Computed properties of GaAl2As3 (Immm)

The starting structure is that of AlAs (Fm-3m), with 1/3 of the Al replaced by Ga in one ordered arrangement.

How was it computed?
Structure relaxed by PBEsol in the program GPAW. Relaxed separately: the machine-learned potential SevenNet-l3i5.

Computing times, on virtual CPUs of a shared server
Method | k-points | One run
PBEsol (GPAW) | 10×10×10 | 1.8 min on 2 CPUs
MS2 (VASP) | 10×10×10 | not given
MS2 (GPAW) | 10×10×10 | 2.2 min on 8 CPUs
SevenNet-l3i5 | n/a | under 1 s on 1 CPU
One run is the wall time to compute the 6-atom cell from scratch, at fixed geometry with those k-points, plus any analysis of its bands, orbitals and charges, which differs between methods.

The density of states is a broadened average over interpolated bands, and can be 20% or more from the value at the Fermi level itself.

What does the calculation predict?
Formation energy (eV/atom): PBEsol gives −0.171, SevenNet-l3i5 gives −0.181
Bulk modulus (GPa): PBEsol gives 87, SevenNet-l3i5 gives 77
Density of states within 0.4 eV of E_F (states/eV per atom): PBEsol gives 0.43
Shear modulus (GPa): PBEsol gives 27, SevenNet-l3i5 gives 27

What is known of its stability?
At 0 K, PBEsol finds no imaginary vibration at the zone centre.

Where are the atoms?
Orthorhombic, Immm (No. 71), with a = 3.747 Å, b = 5.263 Å, c = 11.211 Å
Al 4j (0, 1/2, 0.1655)
Ga 2b (1/2, 0, 0)
As 4i (0, 0, 0.1715), 2c (0, 0, 1/2)